Computed properties of Mn2NiAuAs2 (R3m)

This crystal was derived from Mn2NiAuSb2 (R3m; itself made from NiMnSb by substitution) by replacing Sb by As.

PBE: plane-wave DFT (VASP), gave the structure
PET-OMat-S: machine-learned potential, relaxed for itself

Computing times, on virtual CPUs of a shared server
Method | k-points | One run
PBE (VASP) | 10×10×10 | 3.5 min on 4 CPUs
LAK (VASP) | 10×10×10 | 14 min on 8 CPUs
PET-OMat-S | n/a | under 1 s on 1 CPU
One run is the wall time to compute the 6-atom cell from scratch, at fixed geometry with those k-points, plus any analysis of its bands, orbitals and charges, which differs between methods.

The density of states is a broadened average over interpolated bands, and can be 20% or more from the value at the Fermi level itself. The formation energy's elemental references include antiferromagnetic fcc Mn. Bulk Mn2NiAuAs2 was computed with parallel spins. At its relaxed geometry under PBE, one antiparallel start ends about 30 meV per magnetic atom higher, and no other order was tried.

The crystal is trigonal (R3m). Its primitive cell in POSCAR format:
Mn2NiAuAs2
1.0
-2.0725 3.5898 0
-2.0725 -3.5898 0
2.0725 -1.1966 7.0498
Mn Ni As Au
2 1 2 1
Direct
0.2296 0.6148 0.8445
0.2574 0.1287 0.3862
0.0009 0.5004 0.5013
0.7371 0.8685 0.6056
0.7746 0.3873 0.1619
0.0004 0.0002 0.0006

At 0 K, PET-OMat-S finds no imaginary vibration in a supercell of 24 atoms.

Formation energy (eV/atom): PBE gives −0.067, PET-OMat-S gives −0.060
Spin moment per atom (μB): PBE gives 1.50
Volume per atom (Å³): PBE gives 17.48, PET-OMat-S gives 17.41
Bulk modulus (GPa): PET-OMat-S gives 95
Density of states at E_F (states/eV per atom): PBE gives 0.25

It has no band gap in PBE.